Relaxed structures: Y2Pd5Si2

In Y2Pd5Si2, every Pd atom was replaced by Ni or Ag. Each began in the structure of Y2Pd5Si2, and the atoms and the lattice relaxed within its symmetry.

Y2Pd5Si2 (P4/mmm), relaxed in PBEsol (our DFT code):
{"group": "P4/mmm", "cell": {"a": 4.099, "c": 8.927}, "sites": [["Pd", "1c", 0.5, 0.5, 0], ["Pd", "4i", 0, 0.5, 0.2302], ["Si", "2h", 0.5, 0.5, 0.3695], ["Y", "1a", 0, 0, 0], ["Y", "1b", 0, 0, 0.5]]}

Y2Pd5Si2 (P4/mmm), relaxed in vdW-DF3-opt1 (Quantum ESPRESSO):
{"group": "P4/mmm", "cell": {"a": 4.119, "c": 8.944}, "sites": [["Pd", "1c", 0.5, 0.5, 0], ["Pd", "4i", 0, 0.5, 0.2304], ["Si", "2h", 0.5, 0.5, 0.37], ["Y", "1a", 0, 0, 0], ["Y", "1b", 0, 0, 0.5]]}

Y2Pd5Si2 (P4/mmm), relaxed in rev-vdW-DF2 (VASP):
{"group": "P4/mmm", "cell": {"a": 4.132, "c": 8.975}, "sites": [["Pd", "1c", 0.5, 0.5, 0], ["Pd", "4i", 0, 0.5, 0.2307], ["Si", "2h", 0.5, 0.5, 0.3704], ["Y", "1a", 0, 0, 0], ["Y", "1b", 0, 0, 0.5]]}

Y2Pd5Si2 (P4/mmm), relaxed in r2SCAN+rVV10 (our DFT code):
{"group": "P4/mmm", "cell": {"a": 4.119, "c": 8.948}, "sites": [["Pd", "1c", 0.5, 0.5, 0], ["Pd", "4i", 0, 0.5, 0.2306], ["Si", "2h", 0.5, 0.5, 0.3699], ["Y", "1a", 0, 0, 0], ["Y", "1b", 0, 0, 0.5]]}

Y2Pd5Si2 (P4/mmm), relaxed in HSE06 (our DFT code):
{"group": "P4/mmm", "cell": {"a": 4.137, "c": 8.954}, "sites": [["Pd", "1c", 0.5, 0.5, 0], ["Pd", "4i", 0, 0.5, 0.2314], ["Si", "2h", 0.5, 0.5, 0.3698], ["Y", "1a", 0, 0, 0], ["Y", "1b", 0, 0, 0.5]]}

Y2Pd5Si2 (P4/mmm), relaxed in vdW-DF-cx (SIESTA):
{"group": "P4/mmm", "cell": {"a": 4.125, "c": 8.932}, "sites": [["Pd", "1c", 0.5, 0.5, 0], ["Pd", "4i", 0, 0.5, 0.2287], ["Si", "2h", 0.5, 0.5, 0.3699], ["Y", "1a", 0, 0, 0], ["Y", "1b", 0, 0, 0.5]]}

Y2Ni5Si2 (P4/mmm), relaxed in PBEsol (our DFT code):
{"group": "P4/mmm", "cell": {"a": 3.948, "c": 8.229}, "sites": [["Ni", "1c", 0.5, 0.5, 0], ["Ni", "4i", 0, 0.5, 0.2224], ["Si", "2h", 0.5, 0.5, 0.3507], ["Y", "1a", 0, 0, 0], ["Y", "1b", 0, 0, 0.5]]}

Y2Ni5Si2 (P4/mmm), relaxed in r2SCAN+rVV10 (our DFT code):
{"group": "P4/mmm", "cell": {"a": 3.973, "c": 8.204}, "sites": [["Ni", "1c", 0.5, 0.5, 0], ["Ni", "4i", 0, 0.5, 0.2223], ["Si", "2h", 0.5, 0.5, 0.3483], ["Y", "1a", 0, 0, 0], ["Y", "1b", 0, 0, 0.5]]}

Y2Ni5Si2 (P4/mmm), relaxed in HSE06 (our DFT code):
{"group": "P4/mmm", "cell": {"a": 3.992, "c": 8.201}, "sites": [["Ni", "1c", 0.5, 0.5, 0], ["Ni", "4i", 0, 0.5, 0.2231], ["Si", "2h", 0.5, 0.5, 0.3468], ["Y", "1a", 0, 0, 0], ["Y", "1b", 0, 0, 0.5]]}

Y2Ni5Si2 (P4/mmm), relaxed in vdW-DF-cx (SIESTA):
{"group": "P4/mmm", "cell": {"a": 3.968, "c": 8.197}, "sites": [["Ni", "1c", 0.5, 0.5, 0], ["Ni", "4i", 0, 0.5, 0.221], ["Si", "2h", 0.5, 0.5, 0.3511], ["Y", "1a", 0, 0, 0], ["Y", "1b", 0, 0, 0.5]]}

Y2Ag5Si2 (P4/mmm), relaxed in PBEsol (our DFT code):
{"group": "P4/mmm", "cell": {"a": 4.153, "c": 9.781}, "sites": [["Ag", "1c", 0.5, 0.5, 0], ["Ag", "4i", 0, 0.5, 0.23], ["Si", "2h", 0.5, 0.5, 0.3825], ["Y", "1a", 0, 0, 0], ["Y", "1b", 0, 0, 0.5]]}

Y2Ag5Si2 (P4/mmm), relaxed in vdW-DF3-opt1 (Quantum ESPRESSO):
{"group": "P4/mmm", "cell": {"a": 4.166, "c": 9.847}, "sites": [["Ag", "1c", 0.5, 0.5, 0], ["Ag", "4i", 0, 0.5, 0.2293], ["Si", "2h", 0.5, 0.5, 0.3832], ["Y", "1a", 0, 0, 0], ["Y", "1b", 0, 0, 0.5]]}

Y2Ag5Si2 (P4/mmm), relaxed in rev-vdW-DF2 (VASP):
{"group": "P4/mmm", "cell": {"a": 4.179, "c": 9.915}, "sites": [["Ag", "1c", 0.5, 0.5, 0], ["Ag", "4i", 0, 0.5, 0.2297], ["Si", "2h", 0.5, 0.5, 0.384], ["Y", "1a", 0, 0, 0], ["Y", "1b", 0, 0, 0.5]]}

Y2Ag5Si2 (P4/mmm), relaxed in r2SCAN+rVV10 (our DFT code):
{"group": "P4/mmm", "cell": {"a": 4.169, "c": 9.89}, "sites": [["Ag", "1c", 0.5, 0.5, 0], ["Ag", "4i", 0, 0.5, 0.2302], ["Si", "2h", 0.5, 0.5, 0.3841], ["Y", "1a", 0, 0, 0], ["Y", "1b", 0, 0, 0.5]]}

Y2Ag5Si2 (P4/mmm), relaxed in HSE06 (our DFT code):
{"group": "P4/mmm", "cell": {"a": 4.21, "c": 9.975}, "sites": [["Ag", "1c", 0.5, 0.5, 0], ["Ag", "4i", 0, 0.5, 0.2325], ["Si", "2h", 0.5, 0.5, 0.3847], ["Y", "1a", 0, 0, 0], ["Y", "1b", 0, 0, 0.5]]}

Y2Ag5Si2 (P4/mmm), relaxed in vdW-DF-cx (SIESTA):
{"group": "P4/mmm", "cell": {"a": 4.171, "c": 9.796}, "sites": [["Ag", "1c", 0.5, 0.5, 0], ["Ag", "4i", 0, 0.5, 0.2274], ["Si", "2h", 0.5, 0.5, 0.3822], ["Y", "1a", 0, 0, 0], ["Y", "1b", 0, 0, 0.5]]}

Y2Ag5Si2 (P4/mmm), held on the lattice of Y2Pd5Si2, relaxed in r2SCAN (our DFT code):
{"group": "P4/mmm", "cell": {"a": 4.135, "c": 8.975}, "sites": [["Ag", "1c", 0.5, 0.5, 0], ["Ag", "4i", 0, 0.5, 0.2288], ["Si", "2h", 0.5, 0.5, 0.3764], ["Y", "1a", 0, 0, 0], ["Y", "1b", 0, 0, 0.5]]}

Y2Ag5Si2 (P4/mmm), held on the lattice of Y2Pd5Si2, relaxed in PBEsol (our DFT code):
{"group": "P4/mmm", "cell": {"a": 4.099, "c": 8.927}, "sites": [["Ag", "1c", 0.5, 0.5, 0], ["Ag", "4i", 0, 0.5, 0.228], ["Si", "2h", 0.5, 0.5, 0.376], ["Y", "1a", 0, 0, 0], ["Y", "1b", 0, 0, 0.5]]}

Y2Ag5Si2 (P4/mmm), held on the lattice of Y2Pd5Si2, relaxed in r2SCAN+rVV10 (our DFT code):
{"group": "P4/mmm", "cell": {"a": 4.119, "c": 8.948}, "sites": [["Ag", "1c", 0.5, 0.5, 0], ["Ag", "4i", 0, 0.5, 0.2282], ["Si", "2h", 0.5, 0.5, 0.3764], ["Y", "1a", 0, 0, 0], ["Y", "1b", 0, 0, 0.5]]}

Y2Ag5Si2 (P4/mmm), held on the lattice of Y2Pd5Si2, relaxed in HSE06 (our DFT code):
{"group": "P4/mmm", "cell": {"a": 4.137, "c": 8.955}, "sites": [["Ag", "1c", 0.5, 0.5, 0], ["Ag", "4i", 0, 0.5, 0.2293], ["Si", "2h", 0.5, 0.5, 0.376], ["Y", "1a", 0, 0, 0], ["Y", "1b", 0, 0, 0.5]]}

Y2Ag5Si2 (P4/mmm), held on the lattice of Y2Pd5Si2, relaxed in vdW-DF-cx (SIESTA):
{"group": "P4/mmm", "cell": {"a": 4.125, "c": 8.932}, "sites": [["Ag", "1c", 0.5, 0.5, 0], ["Ag", "4i", 0, 0.5, 0.2266], ["Si", "2h", 0.5, 0.5, 0.3756], ["Y", "1a", 0, 0, 0], ["Y", "1b", 0, 0, 0.5]]}
